Relaxed structures: Al4Hf3C6

Biaxial strain was applied to Al4Hf3C6 in the (0001) plane. Positive strain is tensile. Indices refer to the conventional cell of the ordered crystal (R-3m). The atoms and the rest of the lattice relaxed, so that the only stress is the imposed one.

Al4Hf3C6 (R-3m), -0.75% biaxial strain in the (0001) plane, relaxed in PBEsol:
{"group": "R-3m", "cell": {"a": 3.277, "c": 48.813}, "sites": [["Al", "6c", 0, 0, 0.1476], ["Al", "6c", 0, 0, 0.2323], ["C", "6c", 0, 0, 0.0824], ["C", "6c", 0, 0, 0.1926], ["C", "6c", 0, 0, 0.306], ["Hf", "3a", 0, 0, 0], ["Hf", "6c", 0, 0, 0.3876]]}

Al4Hf3C6 (R-3m), -1.5% biaxial strain in the (0001) plane, relaxed in PBEsol:
{"group": "R-3m", "cell": {"a": 3.252, "c": 48.977}, "sites": [["Al", "6c", 0, 0, 0.1477], ["Al", "6c", 0, 0, 0.2323], ["C", "6c", 0, 0, 0.0824], ["C", "6c", 0, 0, 0.1926], ["C", "6c", 0, 0, 0.306], ["Hf", "3a", 0, 0, 0], ["Hf", "6c", 0, 0, 0.3876]]}

Al4Hf3C6 (R-3m), -2.25% biaxial strain in the (0001) plane, relaxed in PBEsol:
{"group": "R-3m", "cell": {"a": 3.227, "c": 49.149}, "sites": [["Al", "6c", 0, 0, 0.1477], ["Al", "6c", 0, 0, 0.2322], ["C", "6c", 0, 0, 0.0825], ["C", "6c", 0, 0, 0.1927], ["C", "6c", 0, 0, 0.306], ["Hf", "3a", 0, 0, 0], ["Hf", "6c", 0, 0, 0.3876]]}
